Crystal record: LaHf2Ga2 (I4/mmm)

This crystal was modelled from LaSc2Ga2 (I4/mmm) by replacing Sc by Hf.

How was it computed?
Our DFT code relaxed the cell in r2SCAN, with our DFT code's soft PAW datasets, plane waves to 500 eV, Gaussian smearing of 0.1 eV. A copy was also relaxed with PBEsol (our DFT code).

Computing times, on virtual CPUs of a shared AMD EPYC server
Method | k-points | One run
r2SCAN (our DFT code) | 8×8×8 | 46 s on 1 CPU
r2SCAN (VASP) | 8×8×8 | not given
PBEsol (our DFT code) | 8×8×8 | 23 s on 1 CPU
LAK (VASP) | 8×8×8 | not given
MS-PBEl (VASP) | 8×8×8 | not given
HSE06 (our DFT code) | 7×7×7 | 34 s on 6 CPUs
HSEsol (our DFT code) | 7×7×7 | 32 s on 6 CPUs
One run is the wall time to compute the 5-atom cell from scratch, at fixed geometry with those k-points, plus any analysis of its bands, orbitals and charges, which differs between methods.

The plasma energy is the unscreened one, from the bands' slopes on the Fermi surface, which was sampled on a fine grid of its own, and not on the k-mesh. It is not the plasmon's energy, which is shifted by transitions between bands. Among metals that have been measured, Drude fits to optical data mostly come within 10% of such values for simple and noble metals. They are up to about 40% lower for transition metals and their compounds, and lower still for strongly correlated ones. The mean over directions is a root mean square. Spin-orbit coupling can matter with Hf: in tests on metals with 5d elements, it lowered the plasma energy by 5% typically and 17% at most. The product ρλ of resistivity and mean free path follows from the Fermi surface alone, which was sampled on a fine grid of its own, and not on the k-mesh. It assumes one mean free path λ for all electrons, and gives neither ρ nor λ by itself. The smaller it is, the less resistivity a thin film's or wire's surfaces add. As a guide to real films it is rough: among metals that have been measured, fits to resistivity against thickness match it for some, and are larger for most, at times tenfold. The mean over directions is a harmonic one. Spin-orbit coupling can matter with Hf: in tests on W and Pt, it raised ρλ by 10 to 25%.

Where are the atoms?
data_LaHf2Ga2
_symmetry_space_group_name_H-M 'I4/mmm'
_symmetry_Int_Tables_number 139
_cell_length_a 4.346
_cell_length_b 4.346
_cell_length_c 12.335
_cell_angle_alpha 90
_cell_angle_beta 90
_cell_angle_gamma 90
loop_
_atom_site_label
_atom_site_fract_x
_atom_site_fract_y
_atom_site_fract_z
Hf1 0 0.5 0.25
Ga1 0 0 0.3963
La1 0 0 0

What does the calculation predict?
Property | Method and value
Formation energy (eV/atom) | r2SCAN gives −0.425, PBEsol gives −0.384
Volume per atom (Å³) | r2SCAN gives 23.30, PBEsol gives 22.44
Drude plasma energy (mean over directions), in eV | r2SCAN gives 4.17, PBEsol gives 4.28
Resistivity times mean free path, ρλ (mean over directions), in 10⁻¹⁶ Ω m² | r2SCAN gives 12.2, PBEsol gives 11.3

It has no band gap in r2SCAN, and the states at the Fermi level are mainly Hf d. It has none in HSE06 or HSEsol either.

What is known of its stability?
At 0 K, PBEsol finds an imaginary vibration in a supercell of 135 atoms, which may only come from too few k-points.